Relaxed structures: Y3Sc3C2

The Y and Sc atoms of Y3Sc3C2 were arranged in different patterns on the sites that they share. All patterns used one cell of 8 atoms with 6 of these sites, and the atoms and the lattice relaxed.

Y3Sc3C2 (C2), relaxed in PBEsol:
{"group": "C2", "cell": {"a": 5.978, "b": 10.418, "c": 5.977, "beta": 111.66}, "sites": [["C", "4c", 0.2434, 0.496, 0.2436], ["Sc", "2a", 0, 0.3493, 0], ["Sc", "2a", 0, 0.6463, 0], ["Sc", "2b", 0, 0.854, 0.5], ["Y", "2a", 0, 0.9918, 0], ["Y", "2b", 0, 0.1617, 0.5], ["Y", "2b", 0, 0.5049, 0.5]]}

Y3Sc3C2 (C2/m), C2/m order with 61% unlike pairs, relaxed in PBEsol:
{"group": "C2/m", "cell": {"a": 5.851, "b": 10.664, "c": 5.865, "beta": 108.6}, "sites": [["C", "4i", 0.2247, 0, 0.7458], ["Sc", "2a", 0, 0, 0], ["Sc", "4h", 0, 0.1456, 0.5], ["Y", "2d", 0, 0.5, 0.5], ["Y", "4g", 0, 0.3445, 0]]}

Y3Sc3C2 (C2/m), C2/m order with 61% unlike pairs, relaxed in r2SCAN+SOC:
{"group": "C2/m", "cell": {"a": 5.923, "b": 10.841, "c": 5.939, "beta": 108.04}, "sites": [["C", "4i", 0.2235, 0, 0.7423], ["Sc", "2a", 0, 0, 0], ["Sc", "4h", 0, 0.1437, 0.5], ["Y", "2d", 0, 0.5, 0.5], ["Y", "4g", 0, 0.3468, 0]]}

Y3Sc3C2 (C2/m), C2/m order with 50% unlike pairs, relaxed in r2SCAN:
{"group": "C2/m", "cell": {"a": 5.955, "b": 10.908, "c": 5.902, "beta": 108.03}, "sites": [["C", "4i", 0.241, 0, 0.7191], ["Sc", "2d", 0, 0.5, 0.5], ["Sc", "4h", 0, 0.1439, 0.5], ["Y", "2a", 0, 0, 0], ["Y", "4g", 0, 0.3484, 0]]}

Y3Sc3C2 (C2/m), C2/m order with 50% unlike pairs, relaxed in PBEsol:
{"group": "C2/m", "cell": {"a": 5.879, "b": 10.717, "c": 5.835, "beta": 108.63}, "sites": [["C", "4i", 0.2443, 0.5, 0.2213], ["Sc", "2a", 0, 0, 0], ["Sc", "4g", 0, 0.3544, 0], ["Y", "2d", 0, 0.5, 0.5], ["Y", "4h", 0, 0.1543, 0.5]]}

Y3Sc3C2 (C2/m), C2/m order with 50% unlike pairs, relaxed in r2SCAN+SOC:
{"group": "C2/m", "cell": {"a": 5.955, "b": 10.908, "c": 5.902, "beta": 108.04}, "sites": [["C", "4i", 0.2411, 0, 0.7193], ["Sc", "2d", 0, 0.5, 0.5], ["Sc", "4h", 0, 0.1438, 0.5], ["Y", "2a", 0, 0, 0], ["Y", "4g", 0, 0.3484, 0]]}
